Orthorhombic NaCr4Bi12 from first principles

The starting structure is that of NaFe4Sb12 (Im-3), with Fe replaced by Cr, and Sb replaced by Bi.

Method
VASP relaxed the atoms and the lattice in PBE, with PBE PAW potentials (Na_pv, Cr_pv, Bi), a 520 eV cutoff, Gaussian smearing of 0.1 eV and 4×4×4 k-points along the computed cell's own vectors. The spins are collinear and spin–orbit coupling is left out, so no moment has an orbital part. An atom's moment is the part within a sphere round it, so the atoms' moments needn't add up to the cell's. In a test, such moments on V to Ni lay typically 0.2 to 0.4 μB from measured ordered moments. In a test, a search of spin orders like the one below ended with antiparallel spins for three in four known antiferromagnets, and with parallel ones for seven in eight ferromagnets.

Computing times, on virtual CPUs of a shared server
Method | k-points | Work | Runs | Total CPU time
PBE (VASP) | 4×4×4 | 1 cell of 17 atoms, relaxed | 6 | 1.8 h
A total includes any relaxation, mostly from another method's geometry, and further runs for band edges, spin states, other properties or references, whose cells and meshes can differ.

The relaxed crystal lies within 0.1 Å of the higher symmetry Im-3. In a test of crystals so near a higher symmetry, about one in twenty had stopped over 1 meV per atom short of its minimum. The PBE formation energy is against the pure elements, each relaxed by the same method, and has no fitted corrections. In a test on known compounds, such values lay typically 0.05 eV per atom from measured enthalpies, and over 0.18 in one case of ten.

Results
Property | Method and value
Net spin moment of the 17-atom cell | PBE gives 0.00 μB
Formation energy | PBE gives 0.181 eV/atom
Volume | PBE gives 29.37 Å³ per atom

In PBE the state given has antiparallel spins that cancel, and no gap or one of under 0.1 eV. Its spins started with sizes of 3 μB on Cr. The crystal was first relaxed from a start with parallel spins, and two other patterns of signs were then tried at that geometry. The lower lay 19 meV per atom of Cr below the first state, so it was relaxed in its turn and is the one given. The first had parallel spins, with a net moment of 11.90 μB for this cell. An order that wasn't tried may lie lower. The relaxation kept the symmetry of the atoms and their starting spins. Any distortions of under 0.02 Å were then averaged out. The crystal started in the space group Im-3 and ended in Immm. That change may belong to this one state at 0 K, and need not be seen in a sample.

As the formation energy is positive, the crystal is unstable against its elements in this method.

Structure
The crystal is orthorhombic (Immm). Its 17-atom cell in extended XYZ format, in Å:
17
Lattice="-4.9912 5.0021 4.9995 4.9912 -5.0021 4.9995 4.9912 5.0021 -4.9995" pbc="T T T"
Na 0 0 0
Cr 2.496 2.501 2.5
Cr -2.496 2.501 2.5
Cr 2.496 -2.501 2.5
Cr 2.496 2.501 -2.5
Bi 1.552 3.396 0
Bi -1.605 5.002 3.445
Bi 0 1.564 6.615
Bi 1.605 5.002 3.445
Bi 4.991 3.438 -1.616
Bi 6.596 0 1.555
Bi 4.991 3.438 1.616
Bi 0 1.564 3.384
Bi 3.386 0 1.555
Bi 3.439 -1.606 4.999
Bi 1.552 6.608 0
Bi 3.439 1.606 4.999

Spin moments in μB, in the same order of atoms:
PBE: 0.00 3.11 3.11 −3.11 −3.11 0.00 0.00 0.18 0.00 0.18 0.00 −0.18 −0.18 0.00 0.00 0.00 0.00